Relaxed structures: Nb3Ir

In Nb3Ir, a fraction x of the Nb atoms was replaced by V. Every composition used one cell of 8 atoms with 6 of these sites, and the atoms and the lattice relaxed.

Nb2VIr (Ama2), relaxed in PBEsol (our DFT code):
{"group": "Ama2", "cell": {"a": 5.036, "b": 7.048, "c": 7.035}, "sites": [["Ir", "4b", 0.25, 0.2473, 0.7503], ["Nb", "4a", 0, 0, 0.5035], ["Nb", "4b", 0.25, 0.1247, 0.1226], ["V", "4b", 0.25, 0.3762, 0.3736]]}

Nb2VIr (Ama2), relaxed in r2SCAN+SOC (our DFT code):
{"group": "Ama2", "cell": {"a": 5.067, "b": 7.098, "c": 7.085}, "sites": [["Ir", "4b", 0.25, 0.2473, 0.7504], ["Nb", "4a", 0, 0, 0.5036], ["Nb", "4b", 0.25, 0.1247, 0.1224], ["V", "4b", 0.25, 0.3761, 0.3735]]}

Nb2VIr (Ama2), relaxed in HSE06 (our DFT code):
{"group": "Ama2", "cell": {"a": 5.045, "b": 7.07, "c": 7.055}, "sites": [["Ir", "4b", 0.25, 0.2475, 0.7505], ["Nb", "4a", 0, 0, 0.504], ["Nb", "4b", 0.25, 0.1245, 0.1223], ["V", "4b", 0.25, 0.3757, 0.3732]]}

Nb3V3Ir2 (R32), relaxed in WC (GPAW):
{"group": "R32", "cell": {"a": 6.986, "c": 8.576}, "sites": [["Ir", "6c", 0, 0, 0.2465], ["Nb", "9e", 0, 0.2526, 0.5], ["V", "9d", 0, 0.7537, 0]]}

Nb3V3Ir2 (R32), relaxed in r2SCAN+SOC (our DFT code):
{"group": "R32", "cell": {"a": 7.019, "c": 8.613}, "sites": [["Ir", "6c", 0, 0, 0.246], ["Nb", "9e", 0, 0.2527, 0.5], ["V", "9d", 0, 0.7535, 0]]}

Nb3V3Ir2 (R32), relaxed in rMS-RPBEl (VASP):
{"group": "R32", "cell": {"a": 7.012, "c": 8.61}, "sites": [["Ir", "6c", 0, 0, 0.2458], ["Nb", "9e", 0, 0.2525, 0.5], ["V", "9d", 0, 0.7524, 0]]}

Nb3V3Ir2 (R32), relaxed in HSE06 (our DFT code):
{"group": "R32", "cell": {"a": 6.991, "c": 8.577}, "sites": [["Ir", "6c", 0, 0, 0.2462], ["Nb", "9e", 0, 0.2528, 0.5], ["V", "9d", 0, 0.7537, 0]]}

Nb3V3Ir2 (R32), relaxed in LDA (SIESTA):
{"group": "R32", "cell": {"a": 6.934, "c": 8.51}, "sites": [["Ir", "6c", 0, 0, 0.2459], ["Nb", "9e", 0, 0.2525, 0.5], ["V", "9d", 0, 0.7538, 0]]}

NbV5Ir2 (P-4m2), relaxed in PBEsol (our DFT code):
{"group": "P-4m2", "cell": {"a": 4.792, "c": 4.824}, "sites": [["Ir", "2g", 0, 0.5, 0.2437], ["Nb", "1c", 0.5, 0.5, 0.5], ["V", "1b", 0.5, 0.5, 0], ["V", "4j", 0, 0.2478, 0.753]]}

NbV5Ir2 (P-4m2), relaxed in r2SCAN+SOC (our DFT code):
{"group": "P-4m2", "cell": {"a": 4.821, "c": 4.85}, "sites": [["Ir", "2g", 0, 0.5, 0.2436], ["Nb", "1c", 0.5, 0.5, 0.5], ["V", "1b", 0.5, 0.5, 0], ["V", "4j", 0, 0.2478, 0.7532]]}

NbV5Ir2 (P-4m2), relaxed in HSE06 (our DFT code):
{"group": "P-4m2", "cell": {"a": 4.797, "c": 4.831}, "sites": [["Ir", "2g", 0, 0.5, 0.2437], ["Nb", "1c", 0.5, 0.5, 0.5], ["V", "1b", 0.5, 0.5, 0], ["V", "4j", 0, 0.2477, 0.7532]]}

V3Ir (Pm-3n), relaxed in rMS-RPBEl (VASP):
{"group": "Pm-3n", "cell": {"a": 4.756}, "sites": [["Ir", "2a", 0, 0, 0], ["V", "6c", 0, 0.5, 0.25]]}
